Relaxed structures: AgInSe2

A uniaxial stress strained AgInSe2 along [001]. Positive strain is tensile. The atoms and the rest of the lattice relaxed, so that the only stress is the imposed one.

AgInSe2 (I-42d), relaxed in LDA (VASP):
{"group": "I-42d", "cell": {"a": 5.992, "c": 11.79}, "sites": [["Ag", "4a", 0, 0, 0], ["In", "4b", 0, 0, 0.5], ["Se", "8d", 0.2477, 0.75, 0.125]]}

AgInSe2 (I-42d), relaxed in rSCAN (VASP):
{"group": "I-42d", "cell": {"a": 6.143, "c": 11.876}, "sites": [["Ag", "4a", 0, 0, 0], ["In", "4b", 0, 0, 0.5], ["Se", "8d", 0.2436, 0.75, 0.625]]}

AgInSe2 (I-42d), +0.8% uniaxial strain along [001], relaxed in HSE06 (VASP):
{"group": "I-42d", "cell": {"a": 6.144, "c": 11.992}, "sites": [["Ag", "4a", 0, 0, 0], ["In", "4b", 0, 0, 0.5], ["Se", "8d", 0.2405, 0.75, 0.625]]}

AgInSe2 (I-42d), +0.8% uniaxial strain along [001], relaxed in PBEsol (GPAW):
{"group": "I-42d", "cell": {"a": 6.039, "c": 11.962}, "sites": [["Ag", "4a", 0, 0, 0], ["In", "4b", 0, 0, 0.5], ["Se", "8d", 0.25, 0.75, 0.625]]}

AgInSe2 (I-42d), +0.8% uniaxial strain along [001], relaxed in r2SCAN (VASP):
{"group": "I-42d", "cell": {"a": 6.127, "c": 11.975}, "sites": [["Ag", "4a", 0, 0, 0], ["In", "4b", 0, 0, 0.5], ["Se", "8d", 0.2437, 0.75, 0.625]]}

AgInSe2 (I-42d), +0.8% uniaxial strain along [001], relaxed in rSCAN (VASP):
{"group": "I-42d", "cell": {"a": 6.122, "c": 11.975}, "sites": [["Ag", "4a", 0, 0, 0], ["In", "4b", 0, 0, 0.5], ["Se", "8d", 0.2438, 0.75, 0.625]]}

AgInSe2 (I-42d), +1.6% uniaxial strain along [001], relaxed in HSE06 (VASP):
{"group": "I-42d", "cell": {"a": 6.124, "c": 12.087}, "sites": [["Ag", "4a", 0, 0, 0], ["In", "4b", 0, 0, 0.5], ["Se", "8d", 0.2406, 0.75, 0.625]]}

AgInSe2 (I-42d), +1.6% uniaxial strain along [001], relaxed in PBEsol (GPAW):
{"group": "I-42d", "cell": {"a": 6.019, "c": 12.057}, "sites": [["Ag", "4a", 0, 0, 0], ["In", "4b", 0, 0, 0.5], ["Se", "8d", 0.2498, 0.75, 0.125]]}

AgInSe2 (I-42d), +1.6% uniaxial strain along [001], relaxed in r2SCAN (VASP):
{"group": "I-42d", "cell": {"a": 6.107, "c": 12.07}, "sites": [["Ag", "4a", 0, 0, 0], ["In", "4b", 0, 0, 0.5], ["Se", "8d", 0.2439, 0.75, 0.625]]}

AgInSe2 (I-42d), +1.6% uniaxial strain along [001], relaxed in rSCAN (VASP):
{"group": "I-42d", "cell": {"a": 6.101, "c": 12.07}, "sites": [["Ag", "4a", 0, 0, 0], ["In", "4b", 0, 0, 0.5], ["Se", "8d", 0.244, 0.75, 0.625]]}

AgInSe2 (I-42d), +2.4% uniaxial strain along [001], relaxed in HSE06 (VASP):
{"group": "I-42d", "cell": {"a": 6.103, "c": 12.182}, "sites": [["Ag", "4a", 0, 0, 0], ["In", "4b", 0, 0, 0.5], ["Se", "8d", 0.2407, 0.75, 0.625]]}

AgInSe2 (I-42d), +2.4% uniaxial strain along [001], relaxed in PBEsol (GPAW):
{"group": "I-42d", "cell": {"a": 5.998, "c": 12.151}, "sites": [["Ag", "4a", 0, 0, 0], ["In", "4b", 0, 0, 0.5], ["Se", "8d", 0.2496, 0.75, 0.125]]}

AgInSe2 (I-42d), +2.4% uniaxial strain along [001], relaxed in r2SCAN (VASP):
{"group": "I-42d", "cell": {"a": 6.086, "c": 12.165}, "sites": [["Ag", "4a", 0, 0, 0], ["In", "4b", 0, 0, 0.5], ["Se", "8d", 0.2441, 0.75, 0.625]]}

AgInSe2 (I-42d), +2.4% uniaxial strain along [001], relaxed in LDA (VASP):
{"group": "I-42d", "cell": {"a": 5.931, "c": 12.072}, "sites": [["Ag", "4a", 0, 0, 0], ["In", "4b", 0, 0, 0.5], ["Se", "8d", 0.2472, 0.75, 0.125]]}

AgInSe2 (I-42d), +2.4% uniaxial strain along [001], relaxed in rSCAN (VASP):
{"group": "I-42d", "cell": {"a": 6.081, "c": 12.165}, "sites": [["Ag", "4a", 0, 0, 0], ["In", "4b", 0, 0, 0.5], ["Se", "8d", 0.2441, 0.75, 0.625]]}

AgInSe2 (I-42d), +2.4% uniaxial strain along [001], other dimensions held, relaxed in HSE06 (VASP):
{"group": "I-42d", "cell": {"a": 6.166, "c": 12.182}, "sites": [["Ag", "4a", 0, 0, 0], ["In", "4b", 0, 0, 0.5], ["Se", "8d", 0.2391, 0.75, 0.625]]}

AgInSe2 (I-42d), +2.4% uniaxial strain along [001], other dimensions held, relaxed in PBEsol (GPAW):
{"group": "I-42d", "cell": {"a": 6.06, "c": 12.151}, "sites": [["Ag", "4a", 0, 0, 0], ["In", "4b", 0, 0, 0.5], ["Se", "8d", 0.2494, 0.75, 0.625]]}

AgInSe2 (I-42d), +2.4% uniaxial strain along [001], other dimensions held, relaxed in r2SCAN (VASP):
{"group": "I-42d", "cell": {"a": 6.148, "c": 12.165}, "sites": [["Ag", "4a", 0, 0, 0], ["In", "4b", 0, 0, 0.5], ["Se", "8d", 0.2428, 0.75, 0.625]]}

AgInSe2 (I-42d), +2.4% uniaxial strain along [001], other dimensions held, relaxed in rSCAN (VASP):
{"group": "I-42d", "cell": {"a": 6.142, "c": 12.165}, "sites": [["Ag", "4a", 0, 0, 0], ["In", "4b", 0, 0, 0.5], ["Se", "8d", 0.243, 0.75, 0.625]]}
